Relaxed structures: Ta5MoN6

In Ta5MoN6, every Mo atom was replaced by Cr, Hf or W. Each began in the structure of Ta5MoN6, and the atoms and the lattice relaxed within its symmetry.

HfTa5N6 (P-31m), relaxed in PBE (VASP):
{"group": "P-31m", "cell": {"a": 5.104, "c": 5.902}, "sites": [["Hf", "1b", 0, 0, 0.5], ["N", "6k", 0, 0.3364, 0.2479], ["Ta", "1a", 0, 0, 0], ["Ta", "2c", "1/3", "2/3", 0], ["Ta", "2d", "1/3", "2/3", 0.5]]}

HfTa5N6 (P-31m), held on the lattice of Ta5MoN6, relaxed in PBE (VASP):
{"group": "P-31m", "cell": {"a": 5.044, "c": 5.872}, "sites": [["Hf", "1b", 0, 0, 0.5], ["N", "6k", 0, 0.3363, 0.248], ["Ta", "1a", 0, 0, 0], ["Ta", "2c", "1/3", "2/3", 0], ["Ta", "2d", "1/3", "2/3", 0.5]]}
